Hexagonal RhCo2 from first principles

The starting structure is that of Co (P6_3/mmc), with 1/3 of the Co replaced by Rh in one ordered arrangement.

How was it computed?
We optimised the atoms and lattice with plane-wave PBE in GPAW, keeping the symmetry. For comparison we relaxed it with the machine-learned potential MACE-MPA-0.

Computing times, on virtual CPUs of a shared server
Method | k-points | One run
PBE (GPAW) | 14×14×1 | 13 min on 8 CPUs
MACE-MPA-0 | n/a | under 1 s on 1 CPU
One run is the wall time to compute the 12-atom cell from scratch, at fixed geometry with those k-points, plus any analysis of its bands, orbitals and charges, which differs between methods.

The density of states is a broadened average over interpolated bands, and can be 20% or more from the value at the Fermi level itself. The spins were started parallel, and another order may lie lower.

Where are the atoms?
data_RhCo2
_symmetry_space_group_name_H-M 'P-6m2'
_symmetry_Int_Tables_number 187
_cell_length_a 2.619
_cell_length_b 2.619
_cell_length_c 24.894
_cell_angle_alpha 90
_cell_angle_beta 90
_cell_angle_gamma 120
loop_
_atom_site_label
_atom_site_fract_x
_atom_site_fract_y
_atom_site_fract_z
Co1 0.3333 0.6667 0
Co2 0.3333 0.6667 0.1716
Co3 0.6667 0.3333 0.2495
Co4 0.6667 0.3333 0.4211
Co5 0.3333 0.6667 0.5
Rh1 0.6667 0.3333 0.0853
Rh2 0.3333 0.6667 0.3356

What does the calculation predict?
Method | Formation energy (eV/atom) | Bulk modulus (GPa) | Density of states within 0.4 eV of E_F (states/eV per atom)
PBE | 0.049 | n/a | 1.12
MACE-MPA-0 | 0.050 | 220 | n/a

What is known of its stability?
At 0 K, MACE-MPA-0 finds no imaginary vibration at the zone centre. In PBE it is unstable against its elements.